Relaxed structures: Rh3Ni

One point defect at a time was put into Rh3Ni: Rh-on-Ni antisite; Ni-on-Rh antisite (next to 2 Ni and 10 Rh). The perfect cell has 32 atoms. Its lattice was held, and the atoms relaxed.

Rh3Ni (Pmmm), relaxed in r2SCAN:
{"group": "Pmmm", "cell": {"a": 2.668, "b": 3.694, "c": 5.272}, "sites": [["Ni", "1a", 0, 0, 0], ["Rh", "1c", 0, 0, 0.5], ["Rh", "2t", 0.5, 0.5, 0.2435]]}

A neutral Rh-on-Ni antisite in Rh3Ni (Pmmm), 32-atom cell, relaxed in r2SCAN:
{"group": "Fmmm", "cell": {"a": 10.544, "b": 10.673, "c": 14.774}, "sites": [["Ni", "4b", 0, 0, 0.5], ["Ni", "8c", 0, 0.25, 0.25], ["Ni", "8h", 0, 0.2495, 0], ["Ni", "8i", 0, 0, 0.2503], ["Rh", "4a", 0, 0, 0], ["Rh", "8d", 0.25, 0, 0.25], ["Rh", "8e", 0.25, 0.25, 0], ["Rh", "8f", 0.25, 0.25, 0.25], ["Rh", "8g", 0.249, 0, 0.5], ["Rh", "32p", 0.1215, 0.1249, 0.3752], ["Rh", "32p", 0.1229, 0.1258, 0.1266]]}

A neutral Rh-on-Ni antisite in Rh3Ni (Pmmm), 32-atom cell, relaxed in PBEsol:
{"group": "Fmmm", "cell": {"a": 10.488, "b": 10.611, "c": 14.729}, "sites": [["Ni", "4b", 0, 0, 0.5], ["Ni", "8c", 0, 0.25, 0.25], ["Ni", "8h", 0, 0.2495, 0], ["Ni", "8i", 0, 0, 0.2502], ["Rh", "4a", 0, 0, 0], ["Rh", "8d", 0.25, 0, 0.25], ["Rh", "8e", 0.25, 0.25, 0], ["Rh", "8f", 0.25, 0.25, 0.25], ["Rh", "8g", 0.249, 0, 0.5], ["Rh", "32p", 0.1218, 0.1249, 0.3752], ["Rh", "32p", 0.1231, 0.1257, 0.1264]]}

A neutral Ni-on-Rh antisite (next to 2 Ni and 10 Rh) in Rh3Ni (Pmmm), 32-atom cell, spin-polarized, relaxed in r2SCAN:
{"group": "Fmmm", "cell": {"a": 10.544, "b": 10.673, "c": 14.774}, "sites": [["Ni", "4b", 0, 0, 0.5], ["Ni", "8d", 0.25, 0, 0.25], ["Ni", "8e", 0.25, 0.25, 0], ["Ni", "8f", 0.25, 0.25, 0.25], ["Ni", "8g", 0.2488, 0, 0.5], ["Rh", "4a", 0, 0, 0], ["Rh", "8c", 0, 0.25, 0.25], ["Rh", "8h", 0, 0.2478, 0.5], ["Rh", "8i", 0, 0, 0.2499], ["Rh", "32p", 0.1275, 0.1237, 0.376], ["Rh", "32p", 0.1281, 0.1254, 0.1248]]}

A neutral Ni-on-Rh antisite (next to 2 Ni and 10 Rh) in Rh3Ni (Pmmm), 32-atom cell, spin-polarized, relaxed in PBEsol:
{"group": "Fmmm", "cell": {"a": 10.488, "b": 10.611, "c": 14.729}, "sites": [["Ni", "4b", 0, 0, 0.5], ["Ni", "8d", 0.25, 0, 0.25], ["Ni", "8e", 0.25, 0.25, 0], ["Ni", "8f", 0.25, 0.25, 0.25], ["Ni", "8g", 0.25, 0, 0.5], ["Rh", "4a", 0, 0, 0], ["Rh", "8c", 0, 0.25, 0.25], ["Rh", "8h", 0, 0.2497, 0], ["Rh", "8i", 0, 0, 0.2504], ["Rh", "32p", 0.1271, 0.1238, 0.3764], ["Rh", "32p", 0.1283, 0.1251, 0.1251]]}
